Relaxed structures: BaTiO3

Superlattices of BaTiO3 and SrTiO3 were built with (001) interfaces. Each has n planes of Ba and then n of Sr, and n was varied. Each stands free: its atoms and lattice relaxed, so the two kinds of layer share one in-plane lattice. The two pure crystals are given unstrained, in the same structure.

BaSrTi2O6 (P4/mmm), 1 + 1 superlattice, unstable to distortion according to a learned potential, relaxed in PBEsol (VASP):
{"group": "P4/mmm", "cell": {"a": 3.941, "c": 7.877}, "sites": [["Ba", "1d", 0.5, 0.5, 0.5], ["O", "1a", 0, 0, 0], ["O", "1b", 0, 0, 0.5], ["O", "4i", 0, 0.5, 0.2415], ["Sr", "1c", 0.5, 0.5, 0], ["Ti", "2g", 0, 0, 0.245]]}

BaSrTi2O6 (P4/mmm), 2 + 2 superlattice, unstable to distortion according to a learned potential, relaxed in PBEsol (VASP):
{"group": "P4/mmm", "cell": {"a": 3.941, "c": 15.763}, "sites": [["Ba", "2h", 0.5, 0.5, 0.3724], ["O", "2e", 0, 0.5, 0.5], ["O", "2f", 0, 0.5, 0], ["O", "2g", 0, 0, 0.1228], ["O", "2g", 0, 0, 0.3728], ["O", "4i", 0, 0.5, 0.2433], ["Sr", "2h", 0.5, 0.5, 0.1226], ["Ti", "1a", 0, 0, 0], ["Ti", "1b", 0, 0, 0.5], ["Ti", "2g", 0, 0, 0.2451]]}
